Computed properties of Pt6Si2Ge (P-6)

Pt6Si2Ge was modelled from Pd2Ge (P-62m) by replacing 66.7% of the Ge by Si in an ordered pattern, then replacing Pd by Pt.

How was it computed?
We optimised the atoms and lattice with plane-wave PBEsol in our DFT code, keeping the symmetry. For comparison we relaxed it with the machine-learned potential PET-OMat-S.

Computing times, on virtual CPUs of a shared Intel Xeon (Granite Rapids) server
Method | k-points | One run
PBEsol (our DFT code) | 6×6×9 | 2.1 min on 1 CPU
MS2 (VASP) | 6×6×9 | not given
PET-OMat-S | n/a | under 1 s on 1 CPU
One run is the wall time to compute the 9-atom cell from scratch, at fixed geometry with those k-points, plus any analysis of its bands, orbitals and charges, which differs between methods.

A machine-learned potential finds that this structure, once disturbed, distorts and gains at least 6 meV per atom. The density of states is a broadened average over interpolated bands, and can be 20% or more from the value at the Fermi level itself.

Where are the atoms?
data_Pt6Si2Ge
_symmetry_space_group_name_H-M 'P-6'
_symmetry_Int_Tables_number 174
_cell_length_a 6.547
_cell_length_b 6.547
_cell_length_c 3.546
_cell_angle_alpha 90
_cell_angle_beta 90
_cell_angle_gamma 120
loop_
_atom_site_label
_atom_site_fract_x
_atom_site_fract_y
_atom_site_fract_z
Si1 0.6667 0.3333 0
Ge1 0.3333 0.6667 0
Si2 0 0 0.5
Pt1 0.6243 0.0165 0.5
Pt2 0.2708 0.0011 0

What does the calculation predict?
Property | Method and value
Formation energy (eV/atom) | PBEsol gives −0.578, PET-OMat-S gives −0.541
Volume per atom (Å³) | PBEsol gives 14.62, PET-OMat-S gives 15.19
Bulk modulus (GPa) | PET-OMat-S gives 193
Density of states at E_F (states/eV per atom) | PBEsol gives 0.20

It has no band gap in PBEsol.

What is known of its stability?
At 0 K, PET-OMat-S finds it unstable, with imaginary vibration at the zone centre (down to 29i cm⁻¹).